Relaxed structures: MnNi2Si

Films of MnNi2Si with (110) faces were cut to different thicknesses. Each has the bulk's composition, and bare surfaces. The in-plane lattice was held at the bulk's, and all atoms relaxed.

The (110) surface of MnNi2Si (Fm-3m), 4.0 Å film, spin-polarized, relaxed in PBE (VASP):
8
Lattice="4.0274 0 0 0 5.6955 0 0 0 15.0137" pbc="T T F"
Mn 2.014 2.848 6.219
Si 2.014 0 6.599
Ni 0 1.275 6.651
Ni 0 4.421 6.651
Ni 2.014 1.573 8.362
Si 0 2.848 8.415
Ni 2.014 4.123 8.362
Mn 0 0 8.795

The (110) surface of MnNi2Si (Fm-3m), 6.0 Å film, spin-polarized, relaxed in PBE (VASP):
12
Lattice="4.0274 0 0 0 5.6955 0 0 0 17.0275" pbc="T T F"
Mn 2.014 2.848 6.301
Si 2.014 0 6.599
Ni 0 1.37 6.596
Ni 0 4.325 6.596
Mn 0 0 8.514
Ni 2.014 1.514 8.514
Si 0 2.848 8.514
Ni 2.014 4.182 8.514
Si 2.014 0 10.428
Ni 0 1.37 10.432
Ni 0 4.325 10.432
Mn 2.014 2.848 10.727

The (110) surface of MnNi2Si (Fm-3m), 8.1 Å film, spin-polarized, relaxed in PBE (VASP):
16
Lattice="4.0274 0 0 0 5.6955 0 0 0 19.0412" pbc="T T F"
Mn 2.014 2.848 6.283
Si 2.014 0 6.549
Ni 0 1.345 6.606
Ni 0 4.35 6.606
Ni 2.014 1.472 8.459
Si 0 2.848 8.488
Ni 2.014 4.224 8.459
Mn 0 0 8.58
Mn 2.014 2.848 10.461
Si 2.014 0 10.553
Ni 0 1.376 10.582
Ni 0 4.32 10.582
Ni 2.014 1.503 12.435
Ni 2.014 4.193 12.435
Si 0 2.848 12.493
Mn 0 0 12.759
